Relaxed structures: Hf2O

Films of Hf2O were cut with (001) or (010) faces. Each has the bulk's composition, and bare surfaces. The in-plane lattice was held at the bulk's, and all atoms relaxed.

The (001) surface of Hf2O (Pnnm), 7.9 Å film, relaxed in r2SCAN:
15
Lattice="5.0741 0 0 0 5.7025 0 0 0 19.2891" pbc="T T F"
Hf 3.644 1.047 6.607
O 2.537 2.851 6.617
Hf 1.43 4.656 6.607
O 0 0 7.962
Hf 1.181 1.902 8.04
Hf 3.893 3.8 8.04
Hf 3.719 0.932 9.645
O 2.537 2.851 9.645
Hf 1.355 4.771 9.645
Hf 1.181 1.902 11.249
Hf 3.893 3.8 11.249
O 0 0 11.327
Hf 3.644 1.047 12.682
O 2.537 2.851 12.672
Hf 1.43 4.656 12.682

The (001) surface of Hf2O (Pnnm), 7.9 Å film, relaxed in PBEsol:
15
Lattice="5.0409 0 0 0 5.658 0 0 0 19.2891" pbc="T T F"
Hf 3.62 1.034 6.633
O 2.52 2.829 6.605
Hf 1.421 4.624 6.633
O 0 0 7.98
Hf 1.179 1.888 8.057
Hf 3.862 3.77 8.057
Hf 3.692 0.916 9.645
O 2.52 2.829 9.645
Hf 1.349 4.742 9.645
Hf 1.179 1.888 11.233
Hf 3.862 3.77 11.233
O 0 0 11.309
Hf 3.62 1.034 12.656
O 2.52 2.829 12.684
Hf 1.421 4.624 12.656

The (001) surface of Hf2O (Pnnm), 7.9 Å film, relaxed in r2SCAN+D3(BJ):
15
Lattice="5.0553 0 0 0 5.6847 0 0 0 19.2891" pbc="T T F"
Hf 3.634 1.042 6.606
O 2.528 2.842 6.611
Hf 1.421 4.642 6.606
O 0 0 7.967
Hf 1.179 1.896 8.041
Hf 3.876 3.788 8.041
Hf 3.706 0.929 9.645
O 2.528 2.842 9.645
Hf 1.349 4.756 9.645
Hf 1.179 1.896 11.248
Hf 3.876 3.788 11.248
O 0 0 11.322
Hf 3.634 1.042 12.683
O 2.528 2.842 12.678
Hf 1.421 4.642 12.683

The (010) surface of Hf2O (Pnnm), 8.5 Å film, relaxed in r2SCAN:
9
Lattice="3.1595 0 0 0 5.0741 0 0 0 20.462" pbc="T T F"
Hf 0 3.838 6.644
O 1.58 2.534 7.369
Hf 0 1.19 8.266
Hf 1.58 3.72 9.325
O 0 0 10.231
Hf 1.58 1.354 11.137
Hf 0 3.884 12.196
O 1.58 2.54 13.093
Hf 0 1.236 13.818

The (010) surface of Hf2O (Pnnm), 8.5 Å film, relaxed in PBEsol:
9
Lattice="3.1443 0 0 0 5.0409 0 0 0 20.462" pbc="T T F"
Hf 0 3.797 6.672
O 1.572 2.487 7.395
Hf 0 1.195 8.279
Hf 1.572 3.703 9.346
O 0 0 10.231
Hf 1.572 1.338 11.116
Hf 0 3.846 12.183
O 1.572 2.553 13.067
Hf 0 1.244 13.79

The (010) surface of Hf2O (Pnnm), 8.5 Å film, relaxed in r2SCAN+D3(BJ):
9
Lattice="3.149 0 0 0 5.0553 0 0 0 20.462" pbc="T T F"
Hf 0 3.827 6.642
O 1.575 2.523 7.372
Hf 0 1.185 8.267
Hf 1.575 3.705 9.327
O 0 0 10.231
Hf 1.575 1.35 11.135
Hf 0 3.87 12.195
O 1.575 2.533 13.09
Hf 0 1.228 13.82
